Relaxed structures: Ti3SnS8

One point defect at a time was put into Ti3SnS8: Sn-on-S antisite (next to 3 Ti); S interstitial. The perfect cell has 36 atoms. Its lattice was held, and the atoms relaxed.

A neutral Sn-on-S antisite (next to 3 Ti) in Ti3SnS8 (P-3m1), 36-atom cell, relaxed in PBE+D3(BJ) (VASP):
{"group": "R3", "cell": {"a": 12.018, "c": 16.67}, "sites": [["S", "3a", 0, 0, 0.586], ["S", "3a", 0, 0, 0.9197], ["S", "9b", 0.001, 0.5096, 0.9141], ["S", "9b", 0.0011, 0.5027, 0.2524], ["S", "9b", 0.002, 0.1589, 0.7461], ["S", "9b", 0.0147, 0.6804, 0.4096], ["S", "9b", 0.1517, 0.0008, 0.0857], ["S", "9b", 0.1523, 0.8154, 0.9191], ["S", "9b", 0.161, 0.0018, 0.4119], ["Sn", "3a", 0, 0, 0.305], ["Sn", "9b", 0.0115, 0.3341, 0.8344], ["Ti", "9b", 0.0072, 0.8402, 0.5027], ["Ti", "9b", 0.1383, 0.6668, 0.82], ["Ti", "9b", 0.1639, 0.1572, 0.8338]]}

A neutral S interstitial in Ti3SnS8 (P-3m1), 36-atom cell, relaxed in PBE+D3(BJ) (VASP):
37
Lattice="-3.4693 6.0091 5.5568 3.4693 6.0091 -5.5568 -6.9387 0 -5.5568" pbc="T T T"
S -3.443 4.046 -6.958
S -5.165 7.062 -6.975
S -2.051 7.148 -7.019
Ti -3.478 6.036 -5.58
Ti -1.866 8.962 -5.571
Ti -5.154 3.068 -5.535
Ti -5.272 8.99 -5.514
Ti -6.673 0.024 -5.37
Sn 0.005 6.023 -4.751
S -6.968 2.039 -4.205
S -3.393 2.118 -4.194
S 2.001 4.904 -4.059
S -5.116 4.965 -4.102
S -3.457 7.997 -4.125
S -6.952 8.072 -4.115
S -1.941 4.858 -4.033
S 0.009 8.33 -4.019
S -5.155 10.936 -4.026
S -0.972 1.008 -1.67
S -3.007 0.926 -1.478
S 0.02 3.914 -1.455
S -3.536 4.045 -1.466
S -5.082 7.076 -1.506
S -1.773 7.06 -1.501
S -6.965 3.949 -1.412
S -8.641 7.085 -1.414
S -3.403 9.964 -1.431
S 0.098 10.052 -1.34
Ti -1.855 2.825 -0.289
Ti -3.405 5.965 -0.057
Ti -5.076 9.019 -0.147
Ti -1.741 9.007 -0.124
Sn -6.831 6.035 -0.023
Sn -0.014 5.979 -0.006
S -1.821 4.861 1.314
S -3.399 8.039 1.286
S -5.074 4.987 1.408
